Relaxed structures: NbWSe4

In a sheet of NbWSe4, a fraction x of the W atoms was replaced by Mo. Every composition used one cell of 12 atoms with 2 of these sites, and the atoms and the in-plane lattice relaxed.

A sheet of NbWSe4, relaxed in rev-vdW-DF2 (CP2K):
12
Lattice="5.8884 3.4008 0 -5.8884 3.4008 0 0 0 16.4267" pbc="T T F"
Se -1.938 3.401 6.49
Se 3.951 3.401 6.49
Se 0.955 1.7 6.566
Se 0.955 5.101 6.566
Nb -2.885 1.7 8.213
W -0.058 3.401 8.213
W 5.831 3.401 8.213
Nb -2.885 5.101 8.213
Se 0.955 1.7 9.86
Se -1.938 3.401 9.937
Se 3.951 3.401 9.937
Se 0.955 5.101 9.86

A sheet of Nb2MoWSe8, relaxed in r2SCAN (VASP):
12
Lattice="5.8949 3.4013 0 -5.8949 3.4013 0 0 0 16.3999" pbc="T T F"
Se -1.951 3.401 6.468
Se 0.953 1.716 6.569
Se 3.961 3.401 6.565
Se 0.953 5.086 6.569
Nb -2.907 1.774 8.2
W -5.874 3.401 8.2
Mo -0.075 3.401 8.2
Nb -2.907 5.029 8.2
Se 0.953 1.716 9.831
Se 3.961 3.401 9.835
Se 0.953 5.086 9.831
Se -1.951 3.401 9.932

A sheet of Nb2MoWSe8, relaxed in PBEsol (GPAW):
12
Lattice="5.7987 3.3438 0 -5.7987 3.3438 0 0 0 16.3999" pbc="T T F"
Se -1.915 3.344 6.468
Se 0.94 1.687 6.554
Se 3.892 3.344 6.551
Se 0.94 5.001 6.554
Nb -2.87 1.732 8.2
W -5.783 3.344 8.2
Mo -0.058 3.344 8.2
Nb -2.87 4.956 8.2
Se 0.94 1.687 9.846
Se 3.892 3.344 9.849
Se 0.94 5.001 9.846
Se -1.915 3.344 9.932

A sheet of Nb2MoWSe8, relaxed in rev-vdW-DF2 (CP2K):
12
Lattice="5.8925 3.3985 0 -5.8925 3.3985 0 0 0 16.3999" pbc="T T F"
Se -1.948 3.398 6.44
Se 0.954 1.707 6.539
Se 3.959 3.398 6.531
Se 0.954 5.09 6.539
Nb -2.908 1.761 8.2
W -5.884 3.398 8.2
Mo -0.067 3.398 8.2
Nb -2.908 5.036 8.2
Se 0.954 1.707 9.861
Se 3.959 3.398 9.869
Se 0.954 5.09 9.861
Se -1.948 3.398 9.96

A sheet of NbMoSe4, relaxed in rev-vdW-DF2 (CP2K):
12
Lattice="5.9006 3.4107 0 -5.9006 3.4107 0 0 0 16.3966" pbc="T T F"
Se 0.96 1.705 6.538
Se -1.947 3.411 6.491
Se 3.954 3.411 6.491
Se 0.96 5.116 6.538
Nb -2.913 1.705 8.198
Mo -0.03 3.411 8.198
Mo 5.871 3.411 8.198
Nb -2.913 5.116 8.198
Se 0.96 1.705 9.859
Se -1.947 3.411 9.906
Se 3.954 3.411 9.906
Se 0.96 5.116 9.859
